Relaxed structures: Ga3AlO6

One point defect at a time was put into Ga3AlO6: O vacancy (site 1 of 6); Al-on-Ga antisite (site 1 of 3); Al-on-Ga antisite (site 3 of 3). The perfect cell has 30 atoms. Its lattice was held, and the atoms relaxed.

A neutral O vacancy (site 1 of 6) in Ga3AlO6 (Cm), 30-atom cell, relaxed in PBEsol (VASP):
29
Lattice="-1.3814 -3.0064 5.607 -4.6927 -1.5032 -5.5937 6.0741 -4.5096 -0.0133" pbc="T T T"
O 0.963 -4.423 -4.15
Ga -3.212 -3.014 -3.826
O -1.344 -3.011 -3.115
O 2.717 -6.011 -2.415
O -3.341 -4.548 -2.425
Al -1.496 -4.496 -1.766
Al -1.523 -1.511 -1.763
O 0.353 -7.522 -1.451
O 0.333 -4.503 -1.424
Ga 1.339 -6.01 -1.163
Ga -4.721 -4.518 -1.159
Ga 1.346 -3.002 -1.177
O -1.799 -6.006 -0.655
O 4.271 -4.514 -0.654
O -1.823 -3.009 -0.649
O 1.8 -5.977 0.616
O -4.254 -4.514 0.613
O 1.803 -3.038 0.601
Ga 4.733 -4.508 1.126
Ga -1.332 -5.778 1.154
Ga -1.339 -3.239 1.158
O -0.416 -1.59 1.428
Ga 1.484 -7.51 1.773
Ga 1.617 -4.508 1.798
O 3.425 -4.507 2.487
O -2.725 -3.004 2.502
O 1.362 -5.976 3.188
Al 3.21 -6.018 3.85
O -1.03 -4.511 4.057

A neutral Al-on-Ga antisite (site 1 of 3) in Ga3AlO6 (Cm), 30-atom cell, relaxed in PBEsol (VASP):
30
Lattice="-1.3814 -3.0064 5.607 -4.6927 -1.5032 -5.5937 6.0741 -4.5096 -0.0133" pbc="T T T"
O 1.033 -4.507 -4.141
Ga -3.193 -2.997 -3.831
O -1.313 -3.005 -3.115
O 2.741 -5.962 -2.434
O -3.328 -4.512 -2.404
Al -1.501 -4.512 -1.766
Al -1.497 -1.496 -1.771
O 0.346 -7.515 -1.468
O 0.34 -4.517 -1.432
Ga 1.363 -3.01 -1.173
Ga 1.371 -6.019 -1.147
Ga -4.705 -4.5 -1.127
O -1.826 -6.023 -0.656
O 4.271 -4.505 -0.664
O -1.827 -3 -0.666
O 1.849 -6.073 0.632
O 1.887 -3.006 0.596
O -4.228 -4.451 0.652
Ga -1.391 -6.027 1.132
Ga 4.69 -4.497 1.127
Ga -1.433 -3.005 1.128
O -0.405 -4.504 1.439
O -0.399 -1.511 1.439
Al 1.498 -7.515 1.803
Ga 1.498 -4.519 1.755
O 3.376 -4.51 2.478
O -2.74 -3.007 2.475
O 1.36 -6.061 3.161
Al 3.193 -6.017 3.818
O -1.029 -4.503 4.157

A neutral Al-on-Ga antisite (site 3 of 3) in Ga3AlO6 (Cm), 30-atom cell, relaxed in PBEsol (VASP):
30
Lattice="-1.3814 -3.0064 5.607 -4.6927 -1.5032 -5.5937 6.0741 -4.5096 -0.0133" pbc="T T T"
O 0.981 -4.512 -4.167
Ga -3.217 -3.011 -3.818
O -1.317 -3.006 -3.093
O 2.749 -6.017 -2.419
O -3.328 -4.504 -2.397
Al -1.493 -1.518 -1.761
Al -1.498 -4.498 -1.748
O 0.35 -7.514 -1.456
O 0.348 -4.506 -1.45
Ga 1.36 -6.009 -1.161
Ga 1.369 -3.008 -1.152
Ga -4.72 -4.511 -1.145
O -1.812 -6.014 -0.654
O 4.271 -4.511 -0.685
O -1.796 -3.005 -0.601
O 1.87 -6.003 0.605
O -4.206 -4.52 0.621
O 1.892 -3.005 0.611
Ga -1.411 -6.003 1.141
Ga 4.66 -4.52 1.114
Al -1.413 -3.006 1.135
O -0.435 -4.456 1.43
O -0.437 -1.554 1.425
Ga 1.507 -7.516 1.768
Ga 1.48 -4.504 1.775
O 3.375 -4.509 2.486
O -2.667 -3.006 2.451
O 1.366 -6.014 3.182
Al 3.203 -6.011 3.813
O -1.03 -4.516 4.152
